Relaxed structures: CdZn5S3Te3

In CdZn5S3Te3, one Te atom in 9 (next to 1 Cd and 3 Zn) was replaced by P, As or Bi. All runs used one cell of 36 atoms, in which the atoms and the lattice relaxed.

P substituting for Te (next to 1 Cd and 3 Zn) in CdZn5S3Te3 (P3m1), 1 in 9, spin-polarized, relaxed in LDA (VASP):
{"group": "P31m", "cell": {"a": 6.889, "c": 20.091}, "sites": [["Cd", "1a", 0, 0, 0.6422], ["Cd", "2b", "1/3", "2/3", 0.6628], ["P", "1a", 0, 0, 0.5224], ["S", "3c", 0, 0.3326, 0.3665], ["S", "3c", 0, 0.3345, 0.8912], ["S", "3c", 0, 0.6668, 0.0388], ["Te", "1a", 0, 0, 0.2046], ["Te", "2b", "1/3", "2/3", 0.2056], ["Te", "2b", "1/3", "2/3", 0.5284], ["Te", "3c", 0, 0.6853, 0.7297], ["Zn", "1a", 0, 0, 0.3342], ["Zn", "2b", "1/3", "2/3", 0.3358], ["Zn", "3c", 0, 0.305, 0.4819], ["Zn", "3c", 0, 0.3339, 0.0066], ["Zn", "3c", 0, 0.666, 0.1528], ["Zn", "3c", 0, 0.6673, 0.8595]]}

As substituting for Te (next to 1 Cd and 3 Zn) in CdZn5S3Te3 (P3m1), 1 in 9, relaxed in LDA (VASP):
{"group": "P31m", "cell": {"a": 6.905, "c": 20.13}, "sites": [["As", "1a", 0, 0, 0.5235], ["Cd", "1a", 0, 0, 0.6471], ["Cd", "2b", "1/3", "2/3", 0.6634], ["S", "3c", 0, 0.3337, 0.3651], ["S", "3c", 0, 0.3341, 0.8918], ["S", "3c", 0, 0.6669, 0.0388], ["Te", "1a", 0, 0, 0.2043], ["Te", "2b", "1/3", "2/3", 0.2044], ["Te", "2b", "1/3", "2/3", 0.5289], ["Te", "3c", 0, 0.6813, 0.7309], ["Zn", "1a", 0, 0, 0.3336], ["Zn", "2b", "1/3", "2/3", 0.3338], ["Zn", "3c", 0, 0.3138, 0.4799], ["Zn", "3c", 0, 0.3338, 0.0071], ["Zn", "3c", 0, 0.6667, 0.1527], ["Zn", "3c", 0, 0.6669, 0.8605]]}

Bi substituting for Te (next to 1 Cd and 3 Zn) in CdZn5S3Te3 (P3m1), 1 in 9, relaxed in LDA (VASP):
{"group": "P31m", "cell": {"a": 6.953, "c": 20.268}, "sites": [["Bi", "1a", 0, 0, 0.4689], ["Cd", "1a", 0, 0, 0.3348], ["Cd", "2b", "1/3", "2/3", 0.3367], ["S", "3c", 0, 0.3325, 0.1069], ["S", "3c", 0, 0.3358, 0.6384], ["S", "3c", 0, 0.6668, 0.9611], ["Te", "1a", 0, 0, 0.7966], ["Te", "2b", "1/3", "2/3", 0.4715], ["Te", "2b", "1/3", "2/3", 0.7981], ["Te", "3c", 0, 0.6649, 0.2661], ["Zn", "1a", 0, 0, 0.668], ["Zn", "2b", "1/3", "2/3", 0.6703], ["Zn", "3c", 0, 0.3321, 0.5255], ["Zn", "3c", 0, 0.3332, 0.9926], ["Zn", "3c", 0, 0.6654, 0.1375], ["Zn", "3c", 0, 0.6678, 0.8482]]}
